Relaxed structures: Pd3NiAu2

In Pd3NiAu2, the spins of the Ni atoms were started parallel, alternating in sign from one plane of Ni to the next, or absent. The atoms, the lattice and the sizes of the moments relaxed in each state.

Pd3NiAu2 (P4/mmm), spins ferromagnetic, relaxed in PBEsol (VASP):
{"group": "P4/mmm", "cell": {"a": 2.797, "c": 11.251}, "sites": [["Au", "2g", 0, 0, 0.3225], ["Ni", "1a", 0, 0, 0], ["Pd", "1d", 0.5, 0.5, 0.5], ["Pd", "2h", 0.5, 0.5, 0.1428]]}

Pd3NiAu2 (P4/mmm), spins alternating (001) planes, relaxed in PBEsol (VASP):
{"group": "P4/mmm", "cell": {"a": 2.79, "c": 11.309}, "sites": [["Au", "2g", 0, 0, 0.3225], ["Ni", "1a", 0, 0, 0], ["Pd", "1d", 0.5, 0.5, 0.5], ["Pd", "2h", 0.5, 0.5, 0.1428]]}

Pd3NiAu2 (started in P4/mmm), spins alternating (100) planes, relaxed in PBEsol (VASP):
{"group": "Pmmm", "cell": {"a": 2.79, "b": 2.792, "c": 11.296}, "sites": [["Au", "2q", 0, 0, 0.3224], ["Ni", "1a", 0, 0, 0], ["Pd", "1h", 0.5, 0.5, 0.5], ["Pd", "2t", 0.5, 0.5, 0.1431]]}

Pd3NiAu2 (P4/mmm), spins alternating (110) planes, relaxed in PBEsol (VASP):
{"group": "P4/mmm", "cell": {"a": 2.794, "c": 11.275}, "sites": [["Au", "2g", 0, 0, 0.3224], ["Ni", "1a", 0, 0, 0], ["Pd", "1d", 0.5, 0.5, 0.5], ["Pd", "2h", 0.5, 0.5, 0.1431]]}

Pd3NiAu2 (P4/mmm), no spin, relaxed in PBEsol (VASP):
{"group": "P4/mmm", "cell": {"a": 2.809, "c": 11.134}, "sites": [["Au", "2g", 0, 0, 0.3219], ["Ni", "1a", 0, 0, 0], ["Pd", "1d", 0.5, 0.5, 0.5], ["Pd", "2h", 0.5, 0.5, 0.1422]]}
